Relaxed structures: Na2F3

In Na2F3, every F atom was replaced by H, Cl or Br. Each began in the structure of Na2F3, and the atoms and the lattice relaxed within its symmetry.

Na2H3 (R-3c), unstable to distortion according to a learned potential, relaxed in PBEsol:
{"group": "R-3c", "cell": {"a": 6.07, "c": 12.456}, "sites": [["H", "18e", 0, 0.2957, 0.25], ["Na", "12c", 0, 0, 0.1286]]}

Na2Cl3 (R-3c), unstable to distortion according to a learned potential, relaxed in PBEsol:
{"group": "R-3c", "cell": {"a": 7.455, "c": 14.776}, "sites": [["Cl", "18e", 0, 0.2883, 0.25], ["Na", "12c", 0, 0, 0.1299]]}

Na2Br3 (R-3c), unstable to distortion according to a learned potential, relaxed in PBEsol:
{"group": "R-3c", "cell": {"a": 7.934, "c": 15.312}, "sites": [["Br", "18e", 0, 0.2867, 0.25], ["Na", "12c", 0, 0, 0.1281]]}
